Computed properties of Y2Au3Zn (R-3m)

Y2Au3Zn was derived from Y2Ir3Zn (R-3m) by replacing Ir by Au.

r2SCAN: meta-GGA DFT, gave the structure
HSE06: hybrid DFT, relaxed for itself

Computing times, on virtual CPUs of a shared Intel Xeon server
Method | k-points | One run
r2SCAN | 9×9×9 | 3.5 min on 1 CPU
r2SCAN+SOC | 9×9×9 | 3.6 min on 2 CPUs
HSE06 | 7×7×7 | 2.1 min on 6 CPUs
One run is the wall time to compute the 6-atom cell from scratch, at fixed geometry with those k-points, plus any analysis of its bands, orbitals and charges, which differs between methods.

A machine-learned potential finds that this structure, once disturbed, distorts and gains at least 26 meV per atom. The plasma energy is the unscreened one, from the bands' slopes on the Fermi surface, which was sampled on a fine grid of its own, and not on the k-mesh. It is not the plasmon's energy, which is shifted by transitions between bands. Among metals that have been measured, Drude fits to optical data mostly come within 10% of such values for simple and noble metals. They are up to about 40% lower for transition metals and their compounds, and lower still for strongly correlated ones. The mean over directions is a root mean square. Spin-orbit coupling can matter with Au: in tests on metals with 5d elements, it lowered the plasma energy by 5% typically and 17% at most. The product ρλ of resistivity and mean free path follows from the Fermi surface alone, which was sampled on a fine grid of its own, and not on the k-mesh. It assumes one mean free path λ for all electrons, and gives neither ρ nor λ by itself. The smaller it is, the less resistivity a thin film's or wire's surfaces add. As a guide to real films it is rough: among metals that have been measured, fits to resistivity against thickness match it for some, and are larger for most, at times tenfold. The mean over directions is a harmonic one. Spin-orbit coupling can matter with Au: in tests on W and Pt, it raised ρλ by 10 to 25%. HSE06 tends to make a metal's bands too wide and its moments too large, so a GGA is often nearer to measurement.

Trigonal, R-3m (No. 166, hexagonal axes), with a = 5.708 Å, c = 12.952 Å
Zn 3a (0, 0, 0)
Y 6c (0, 0, 0.3710)
Au 9d (0, 1/2, 1/2)

At 0 K, PBEsol in a DFT program finds a vibration that is very soft or unstable.

Property | r2SCAN | HSE06
Formation energy (eV/atom) | −0.618 | −0.599
Volume per atom (Å³) | 20.30 | 20.56
Drude plasma energy (mean over directions), in eV | 4.99 | n/a
Resistivity times mean free path, ρλ (mean over directions), in 10⁻¹⁶ Ω m² | 11.6 | n/a

It has no band gap in r2SCAN. It has none in HSE06 either.